Crystal record: Cr4MoGe3 (I4/mcm)

The starting structure is that of Mo5Si3 (I4/mcm), with the Mo on one of its sites replaced by Cr, and Si replaced by Ge.

VASP relaxed the atoms and the lattice in PBE, with PBE PAW potentials (Cr_pv, Ge_d, Mo_pv), a 520 eV cutoff, Gaussian smearing of 0.1 eV and 6×6×6 k-points along the computed cell's own vectors. The spins are collinear and spin–orbit coupling is left out, so no moment has an orbital part. An atom's moment is the part within a sphere round it, so the atoms' moments needn't add up to the cell's. In a test, such moments on V to Ni lay typically 0.2 to 0.4 μB from measured ordered moments. In a test, a search of spin orders like the one below ended with antiparallel spins for three in four known antiferromagnets, and with parallel ones for seven in eight ferromagnets.

Computing times, on virtual CPUs of a shared Intel Xeon server
Method | k-points | Work | Runs | Total CPU time
PBE (VASP) | 6×6×6 | 1 cell of 16 atoms, relaxed | 9 | 39 h
A total includes any relaxation, mostly from another method's geometry, and further runs for band edges, spin states, other properties or references, whose cells and meshes can differ.

The PBE formation energy is against the pure elements, each relaxed by the same method, and has no fitted corrections. In a test on known compounds, such values lay typically 0.05 eV per atom from measured enthalpies, and over 0.18 in one case of ten.

Net spin moment of the 16-atom cell: PBE gives 0.00 μB
Formation energy: PBE gives 0.039 eV/atom
Volume: PBE gives 13.92 Å³ per atom

In PBE the state given has antiparallel spins that cancel, and no gap or one of under 0.1 eV. Its spins started with sizes of 3 μB on Cr. The crystal was first relaxed from a start with parallel spins, and two other patterns of signs were then tried at that geometry. The lower lay 26 meV per atom of Cr below the first state, so it was relaxed in its turn and is the one given. The first had parallel spins, with a net moment of 5.50 μB for this cell. An order that wasn't tried may lie lower. The relaxation kept the symmetry of the atoms and their starting spins. Any distortions of under 0.02 Å were then averaged out.

As the formation energy is positive, the crystal is unstable against its elements in this method.

The crystal is tetragonal (I4/mcm). Its 16-atom cell in JSON:
{"lattice_angstrom": [[-4.7418, 4.7418, 2.4771], [4.7418, -4.7418, 2.4771], [4.7418, 4.7418, -2.4771]], "species": ["Cr", "Cr", "Cr", "Cr", "Cr", "Cr", "Cr", "Cr", "Ge", "Ge", "Ge", "Ge", "Ge", "Ge", "Mo", "Mo"], "fractional": [[0.4279, 0.7303, 0.1582], [0.5721, 0.2697, 0.8418], [0.7303, 0.5721, 0.3025], [0.2697, 0.4279, 0.6975], [0.7697, 0.0721, 0.8418], [0.9279, 0.7697, 0.6975], [0.0721, 0.2303, 0.3025], [0.2303, 0.9279, 0.1582], [0.3263, 0.1737, 0.5], [0.8263, 0.3263, 0.1525], [0.1737, 0.6737, 0.8475], [0.6737, 0.8263, 0.5], [0.25, 0.25, 0.0], [0.75, 0.75, 0.0], [0.75, 0.25, 0.5], [0.25, 0.75, 0.5]]}

Spin moments in μB, in the same order of atoms:
PBE: 1.82 1.82 1.82 1.82 −1.82 −1.82 −1.82 −1.82 0.00 0.00 0.00 0.00 0.00 0.00 0.00 0.00